Relaxed structures: Ag2GeO3

In Ag2GeO3, a fraction x of the Ag atoms was replaced by Li. Every composition used one cell of 24 atoms with 8 of these sites, and the atoms and the lattice relaxed.

Ag2GeO3 (P212121), relaxed in HSE06 (our DFT code):
{"group": "P2_12_12_1", "cell": {"a": 4.65, "b": 7.197, "c": 10.54}, "sites": [["Ag", "4a", 0.018, 0.0985, 0.2724], ["Ag", "4a", 0.079, 0.1321, 0.6188], ["Ge", "4a", 0.0165, 0.6361, 0.566], ["O", "4a", 0.1525, 0.9256, 0.9572], ["O", "4a", 0.1947, 0.6482, 0.7112], ["O", "4a", 0.2345, 0.3237, 0.9404]]}

Ag2GeO3 (P212121), relaxed in PBEsol (our DFT code):
{"group": "P2_12_12_1", "cell": {"a": 4.663, "b": 6.849, "c": 10.532}, "sites": [["Ag", "4a", 0.017, 0.1056, 0.2714], ["Ag", "4a", 0.0954, 0.1274, 0.626], ["Ge", "4a", 0.0132, 0.6295, 0.5651], ["O", "4a", 0.161, 0.9079, 0.9585], ["O", "4a", 0.1897, 0.6403, 0.7131], ["O", "4a", 0.2308, 0.3333, 0.94]]}

Ag2GeO3 (P212121), relaxed in r2SCAN (our DFT code):
{"group": "P2_12_12_1", "cell": {"a": 4.654, "b": 6.986, "c": 10.569}, "sites": [["Ag", "4a", 0.0174, 0.1038, 0.2731], ["Ag", "4a", 0.0906, 0.1291, 0.6246], ["Ge", "4a", 0.0187, 0.6319, 0.5646], ["O", "4a", 0.1516, 0.9153, 0.959], ["O", "4a", 0.1942, 0.6437, 0.7107], ["O", "4a", 0.2285, 0.328, 0.9404]]}

Ag2GeO3 (P212121), relaxed in optPBE-vdW (VASP):
{"group": "P2_12_12_1", "cell": {"a": 4.716, "b": 7.125, "c": 10.697}, "sites": [["Ag", "4a", 0.0165, 0.1038, 0.2727], ["Ag", "4a", 0.0917, 0.1283, 0.6238], ["Ge", "4a", 0.0174, 0.6321, 0.565], ["O", "4a", 0.1524, 0.9156, 0.9584], ["O", "4a", 0.1933, 0.6437, 0.7119], ["O", "4a", 0.2292, 0.329, 0.9397]]}

Ag2GeO3 (P212121), relaxed in r2SCAN+D3(BJ) (our DFT code):
{"group": "P2_12_12_1", "cell": {"a": 4.649, "b": 6.911, "c": 10.531}, "sites": [["Ag", "4a", 0.0177, 0.1055, 0.2741], ["Ag", "4a", 0.0911, 0.1276, 0.6257], ["Ge", "4a", 0.0193, 0.6306, 0.5641], ["O", "4a", 0.1512, 0.9122, 0.9599], ["O", "4a", 0.1953, 0.642, 0.7104], ["O", "4a", 0.2279, 0.3286, 0.9398]]}

LiAg3Ge2O6 (P21), relaxed in PBEsol (our DFT code):
{"group": "P2_1", "cell": {"a": 4.684, "b": 10.32, "c": 6.6, "beta": 91.19}, "sites": [["Ag", "2a", 0.1715, 0.8856, 0.8595], ["Ag", "2a", 0.2083, 0.2394, 0.906], ["Ag", "2a", 0.2504, 0.276, 0.3982], ["Ge", "2a", 0.2479, 0.931, 0.3781], ["Ge", "2a", 0.2703, 0.5661, 0.8676], ["Li", "2a", 0.2336, 0.5935, 0.3719], ["O", "2a", 0.0297, 0.5523, 0.6528], ["O", "2a", 0.0882, 0.7772, 0.3698], ["O", "2a", 0.1025, 0.5491, 0.0982], ["O", "2a", 0.4463, 0.9761, 0.5897], ["O", "2a", 0.4495, 0.7154, 0.8466], ["O", "2a", 0.4728, 0.9383, 0.1588]]}

LiAg3Ge2O6 (P21), relaxed in r2SCAN (our DFT code):
{"group": "P2_1", "cell": {"a": 4.711, "b": 10.33, "c": 6.617, "beta": 90.9}, "sites": [["Ag", "2a", 0.1712, 0.8841, 0.8594], ["Ag", "2a", 0.2145, 0.2348, 0.896], ["Ag", "2a", 0.255, 0.275, 0.4011], ["Ge", "2a", 0.2497, 0.9334, 0.3772], ["Ge", "2a", 0.271, 0.5651, 0.8691], ["Li", "2a", 0.2347, 0.5949, 0.3728], ["O", "2a", 0.0292, 0.5507, 0.6594], ["O", "2a", 0.0996, 0.7793, 0.3752], ["O", "2a", 0.1072, 0.5486, 0.0993], ["O", "2a", 0.4407, 0.9835, 0.5859], ["O", "2a", 0.4488, 0.7124, 0.8471], ["O", "2a", 0.4762, 0.9381, 0.1608]]}

LiAg3Ge2O6 (P21), relaxed in r2SCAN+D3(BJ) (our DFT code):
{"group": "P2_1", "cell": {"a": 4.714, "b": 10.268, "c": 6.527, "beta": 90.57}, "sites": [["Ag", "2a", 0.1674, 0.8815, 0.8611], ["Ag", "2a", 0.2202, 0.232, 0.8875], ["Ag", "2a", 0.2586, 0.2749, 0.402], ["Ge", "2a", 0.2509, 0.9347, 0.3794], ["Ge", "2a", 0.2698, 0.5645, 0.8711], ["Li", "2a", 0.2336, 0.5961, 0.3766], ["O", "2a", 0.0299, 0.5508, 0.6592], ["O", "2a", 0.1037, 0.7794, 0.3799], ["O", "2a", 0.1039, 0.5485, 0.1037], ["O", "2a", 0.4388, 0.9886, 0.589], ["O", "2a", 0.4488, 0.7121, 0.849], ["O", "2a", 0.4781, 0.937, 0.1599]]}

LiAgGeO3 (P212121), relaxed in PBEsol (our DFT code):
{"group": "P2_12_12_1", "cell": {"a": 4.666, "b": 6.288, "c": 10.137}, "sites": [["Ag", "4a", 0.0126, 0.1158, 0.2717], ["Ge", "4a", 0.0031, 0.619, 0.5678], ["Li", "4a", 0.022, 0.6305, 0.9113], ["O", "4a", 0.1635, 0.6287, 0.724], ["O", "4a", 0.1868, 0.8937, 0.9744], ["O", "4a", 0.2143, 0.354, 0.9472]]}

LiAgGeO3 (P212121), relaxed in r2SCAN (our DFT code):
{"group": "P2_12_12_1", "cell": {"a": 4.705, "b": 6.26, "c": 10.09}, "sites": [["Ag", "4a", 0.0037, 0.1268, 0.2761], ["Ge", "4a", 0.0062, 0.1182, 0.9329], ["Li", "4a", 0.0296, 0.6287, 0.9108], ["O", "4a", 0.1482, 0.6249, 0.7233], ["O", "4a", 0.1929, 0.8933, 0.9777], ["O", "4a", 0.2254, 0.3511, 0.9481]]}

LiAgGeO3 (P212121), relaxed in optPBE-vdW (VASP):
{"group": "P2_12_12_1", "cell": {"a": 4.754, "b": 6.364, "c": 10.26}, "sites": [["Ag", "4a", 0.006, 0.1226, 0.2736], ["Ge", "4a", 0.0047, 0.1184, 0.9324], ["Li", "4a", 0.0277, 0.6292, 0.9116], ["O", "4a", 0.1489, 0.6266, 0.7242], ["O", "4a", 0.1911, 0.8935, 0.9768], ["O", "4a", 0.2214, 0.3533, 0.9485]]}

LiAgGeO3 (P212121), relaxed in r2SCAN+D3(BJ) (our DFT code):
{"group": "P2_12_12_1", "cell": {"a": 4.709, "b": 6.186, "c": 10.007}, "sites": [["Ag", "4a", 0.0021, 0.6371, 0.2203], ["Ge", "4a", 0.0093, 0.1159, 0.9336], ["Li", "4a", 0.0308, 0.6264, 0.9097], ["O", "4a", 0.1453, 0.6207, 0.7233], ["O", "4a", 0.1955, 0.8895, 0.9807], ["O", "4a", 0.2291, 0.3507, 0.9471]]}

Li3AgGe2O6 (P21), relaxed in PBEsol (our DFT code):
{"group": "P2_1", "cell": {"a": 6.426, "b": 4.433, "c": 10.03, "beta": 90.44}, "sites": [["Ag", "2a", 0.3722, 0.9949, 0.7755], ["Ge", "2a", 0.129, 0.5174, 0.9301], ["Ge", "2a", 0.3697, 0.9813, 0.4256], ["Li", "2a", 0.1163, 0.4445, 0.5887], ["Li", "2a", 0.1296, 0.5173, 0.2632], ["Li", "2a", 0.3781, 0.0583, 0.0891], ["O", "2a", 0.0908, 0.27, 0.0713], ["O", "2a", 0.1064, 0.3179, 0.7813], ["O", "2a", 0.1521, 0.7591, 0.4501], ["O", "2a", 0.3548, 0.7024, 0.9778], ["O", "2a", 0.3667, 0.1812, 0.2764], ["O", "2a", 0.3956, 0.2558, 0.5589]]}

Li3AgGe2O6 (P21), relaxed in r2SCAN+D3(BJ) (our DFT code):
{"group": "P2_1", "cell": {"a": 6.349, "b": 4.447, "c": 9.937, "beta": 90.91}, "sites": [["Ag", "2a", 0.3894, 0.0148, 0.7831], ["Ge", "2a", 0.1288, 0.5271, 0.9301], ["Ge", "2a", 0.3664, 0.9699, 0.4274], ["Li", "2a", 0.1174, 0.4351, 0.5893], ["Li", "2a", 0.1215, 0.5114, 0.2671], ["Li", "2a", 0.3739, 0.0618, 0.0912], ["O", "2a", 0.0892, 0.2823, 0.0708], ["O", "2a", 0.1047, 0.3312, 0.7812], ["O", "2a", 0.1501, 0.7463, 0.4542], ["O", "2a", 0.3572, 0.7103, 0.9781], ["O", "2a", 0.3591, 0.1682, 0.2784], ["O", "2a", 0.3988, 0.2415, 0.5605]]}

Li2GeO3 (P212121), relaxed in PBEsol (our DFT code):
{"group": "P2_12_12_1", "cell": {"a": 4.055, "b": 6.553, "c": 9.994}, "sites": [["Ge", "4a", 0.0415, 0.1213, 0.9212], ["Li", "4a", 0.0099, 0.1228, 0.2609], ["Li", "4a", 0.0919, 0.634, 0.9127], ["O", "4a", 0.1897, 0.6317, 0.7235], ["O", "4a", 0.2016, 0.6505, 0.4275], ["O", "4a", 0.2257, 0.0972, 0.444]]}

Li2GeO3 (P212121), relaxed in r2SCAN (our DFT code):
{"group": "P2_12_12_1", "cell": {"a": 4.081, "b": 6.522, "c": 9.953}, "sites": [["Ge", "4a", 0.0439, 0.1214, 0.9217], ["Li", "4a", 0.0091, 0.1238, 0.2613], ["Li", "4a", 0.094, 0.6339, 0.9126], ["O", "4a", 0.1855, 0.6317, 0.7227], ["O", "4a", 0.1997, 0.6519, 0.4284], ["O", "4a", 0.2249, 0.0965, 0.4449]]}

Li2GeO3 (P212121), relaxed in r2SCAN+D3(BJ) (our DFT code):
{"group": "P2_12_12_1", "cell": {"a": 3.999, "b": 6.509, "c": 9.975}, "sites": [["Ge", "4a", 0.0466, 0.1203, 0.9209], ["Li", "4a", 0.007, 0.124, 0.2604], ["Li", "4a", 0.0967, 0.6341, 0.9126], ["O", "4a", 0.1843, 0.631, 0.7238], ["O", "4a", 0.1966, 0.6508, 0.4284], ["O", "4a", 0.2181, 0.0978, 0.4433]]}
